Relaxed structures: TiS2

One point defect at a time was put into TiS2: S vacancy; H interstitial. The perfect cell has 27 atoms. Its lattice was held, and the atoms relaxed.

A neutral S vacancy in TiS2 (P-3m1), 27-atom cell, relaxed in PBE+D3(BJ) (VASP):
{"group": "R3m", "cell": {"a": 10.072, "c": 16.554}, "sites": [["S", "3a", 0, 0, 0.357], ["S", "3a", 0, 0, 0.6872], ["S", "9b", 0.1048, 0.2096, 0.8675], ["S", "9b", 0.1082, 0.2165, 0.1939], ["S", "9b", 0.1103, 0.5552, 0.1961], ["S", "18c", 0.0078, 0.3382, 0.6914], ["Ti", "9b", 0.2083, 0.4166, 0.7875], ["Ti", "9b", 0.2209, 0.1105, 0.4441], ["Ti", "9b", 0.2215, 0.4429, 0.4386]]}

A neutral H interstitial in TiS2 (P-3m1), 27-atom cell, relaxed in PBE+D3(BJ) (VASP):
28
Lattice="-5.036 -2.9076 5.5179 0 5.8151 5.5179 -5.036 2.9076 -5.5179" pbc="T T T"
S -5.071 0.953 -1.462
S -8.44 0.956 -1.439
S -1.702 0.956 -1.439
S -6.759 3.852 -1.433
S -3.383 3.852 -1.433
S -5.071 6.763 -1.431
Ti -5.071 2.894 -0.05
Ti -3.401 5.79 0.007
Ti -5.071 8.678 0.019
Ti -8.35 2.829 0.064
Ti -1.792 2.829 0.064
S -6.722 1.897 1.437
S -3.421 1.897 1.437
S -5.071 4.818 1.426
H -5.071 0.675 2.859
S -6.754 3.854 4.069
S -3.389 3.854 4.069
S -5.071 0.929 4.202
Ti -1.705 2.882 5.525
Ti -5.071 2.998 5.537
Ti -6.768 5.794 5.458
Ti -3.374 5.794 5.458
S -5.071 -0.99 6.949
S -6.732 1.916 6.92
S -3.41 1.916 6.92
S -8.419 4.825 6.943
S -5.071 4.849 6.935
S -1.723 4.825 6.943
